Relaxed structures: SrSiSb

In SrSiSb, every Si atom was replaced by Ga, Ge or Sn. Each began in the structure of SrSiSb, and the atoms and the lattice relaxed within its symmetry.

SrGaSb (R3), held on the lattice of SrSiSb, relaxed in PBEsol:
{"group": "R3", "cell": {"a": 10.297, "c": 11.4}, "sites": [["Ga", "3a", 0, 0, 0.4396], ["Ga", "9b", 0.1769, 0.3904, 0.0648], ["Sb", "3a", 0, 0, 0.8335], ["Sb", "9b", 0.0179, 0.4166, 0.5181], ["Sr", "3a", 0, 0, 0.1343], ["Sr", "9b", 0.0434, 0.7772, 0.6146]]}
